Relaxed structures: Cd5HgS6

In Cd5HgS6, every S atom was replaced by Se or Te. Each began in the structure of Cd5HgS6, and the atoms and the lattice relaxed within its symmetry.

Cd5HgS6 (P-3m1), unstable to distortion according to a learned potential, relaxed in PBEsol (VASP):
{"group": "P-3m1", "cell": {"a": 3.829, "c": 18.783}, "sites": [["Cd", "1b", 0, 0, 0.5], ["Cd", "2d", "1/3", "2/3", 0.168], ["Cd", "2d", "1/3", "2/3", 0.666], ["Hg", "1a", 0, 0, 0], ["S", "2c", 0, 0, 0.2513], ["S", "2d", "1/3", "2/3", 0.4171], ["S", "2d", "1/3", "2/3", 0.9142]]}

Cd5HgSe6 (P-3m1), unstable to distortion according to a learned potential, relaxed in PBEsol (VASP):
{"group": "P-3m1", "cell": {"a": 3.988, "c": 19.604}, "sites": [["Cd", "1b", 0, 0, 0.5], ["Cd", "2d", "1/3", "2/3", 0.168], ["Cd", "2d", "1/3", "2/3", 0.6658], ["Hg", "1a", 0, 0, 0], ["Se", "2c", 0, 0, 0.2512], ["Se", "2d", "1/3", "2/3", 0.4171], ["Se", "2d", "1/3", "2/3", 0.9144]]}

Cd5HgSe6 (P-3m1), held on the lattice of Cd5HgS6, relaxed in PBEsol (VASP):
{"group": "P-3m1", "cell": {"a": 3.827, "c": 18.792}, "sites": [["Cd", "1b", 0, 0, 0.5], ["Cd", "2d", "1/3", "2/3", 0.1682], ["Cd", "2d", "1/3", "2/3", 0.6658], ["Hg", "1a", 0, 0, 0], ["Se", "2c", 0, 0, 0.2512], ["Se", "2d", "1/3", "2/3", 0.4171], ["Se", "2d", "1/3", "2/3", 0.9144]]}
